Relaxed structures: Lu2CrO6

Shear strain was applied to Lu2CrO6 between [110] and [001]. The strain is the decrease of the right angle between them, in hundredths of a radian. Indices refer to the conventional cell of the ordered crystal (I-42m). Only the atoms relaxed in the strained cells.

Lu2CrO6 (I-42m), relaxed in r2SCAN:
{"group": "I-42m", "cell": {"a": 3.983, "c": 14.537}, "sites": [["Cr", "2a", 0, 0, 0], ["Lu", "4e", 0, 0, 0.318], ["O", "4d", 0, 0.5, 0.25], ["O", "8i", 0.2326, 0.2326, 0.0675]]}

Lu2CrO6 (I-42m), +1.5% shear strain between [110] and [001], relaxed in r2SCAN:
{"group": "Cm", "cell": {"a": 5.633, "b": 5.633, "c": 7.756, "beta": 110.43}, "sites": [["Cr", "2a", 0.4972, 0.5, 0], ["Lu", "2a", 0.1877, 0.5, 0.3639], ["Lu", "2a", 0.3198, 0, 0.636], ["O", "2a", 0.1659, 0, 0.8658], ["O", "2a", 0.2, 0.5, 0.8643], ["O", "4b", 0.0035, 0.2501, 0.5], ["O", "4b", 0.0612, 0.2326, 0.135]]}

Lu2CrO6 (I-42m), +1.5% shear strain between [110] and [001], relaxed in PBEsol:
{"group": "Cm", "cell": {"a": 5.614, "b": 5.614, "c": 7.731, "beta": 110.43}, "sites": [["Cr", "2a", 0.4971, 0.5, 0], ["Lu", "2a", 0.1879, 0.5, 0.3641], ["Lu", "2a", 0.3197, 0, 0.6357], ["O", "2a", 0.1667, 0, 0.8652], ["O", "2a", 0.1982, 0.5, 0.8638], ["O", "4b", 0.0037, 0.2501, 0.5], ["O", "4b", 0.0615, 0.2339, 0.1356]]}

Lu2CrO6 (I-42m), +3% shear strain between [110] and [001], relaxed in r2SCAN:
{"group": "Cm", "cell": {"a": 5.633, "b": 5.633, "c": 7.717, "beta": 109.68}, "sites": [["Cr", "2a", 0.4944, 0.5, 0], ["Lu", "2a", 0.1933, 0.5, 0.3635], ["Lu", "2a", 0.3215, 0, 0.6359], ["O", "2a", 0.1667, 0, 0.8667], ["O", "2a", 0.2, 0.5, 0.8636], ["O", "4b", 0.0071, 0.2502, 0.5], ["O", "4b", 0.0549, 0.2325, 0.1352]]}

Lu2CrO6 (I-42m), +3% shear strain between [110] and [001], relaxed in PBEsol:
{"group": "Cm", "cell": {"a": 5.614, "b": 5.614, "c": 7.692, "beta": 109.67}, "sites": [["Cr", "2a", 0.4942, 0.5, 0], ["Lu", "2a", 0.1936, 0.5, 0.3637], ["Lu", "2a", 0.3216, 0, 0.6356], ["O", "2a", 0.1674, 0, 0.866], ["O", "2a", 0.1981, 0.5, 0.8631], ["O", "4b", 0.0074, 0.2502, 0.5], ["O", "4b", 0.0552, 0.2338, 0.1358]]}

Lu2CrO6 (I-42m), +4.5% shear strain between [110] and [001], relaxed in r2SCAN:
{"group": "Cm", "cell": {"a": 5.634, "b": 5.633, "c": 7.678, "beta": 108.92}, "sites": [["Cr", "2a", 0.4916, 0.5, 0.0001], ["Lu", "2a", 0.1988, 0.5, 0.3628], ["Lu", "2a", 0.3233, 0, 0.6357], ["O", "2a", 0.1675, 0, 0.8676], ["O", "2a", 0.2001, 0.5, 0.863], ["O", "4b", 0.0107, 0.2502, 0.5], ["O", "4b", 0.0487, 0.2324, 0.1354]]}

Lu2CrO6 (I-42m), +4.5% shear strain between [110] and [001], relaxed in PBEsol:
{"group": "Cm", "cell": {"a": 5.615, "b": 5.614, "c": 7.654, "beta": 108.92}, "sites": [["Cr", "2a", 0.4912, 0.5, 0.0001], ["Lu", "2a", 0.1992, 0.5, 0.363], ["Lu", "2a", 0.3234, 0, 0.6355], ["O", "2a", 0.1679, 0, 0.8668], ["O", "2a", 0.198, 0.5, 0.8626], ["O", "4b", 0.0112, 0.2502, 0.5], ["O", "4b", 0.0488, 0.2338, 0.136]]}
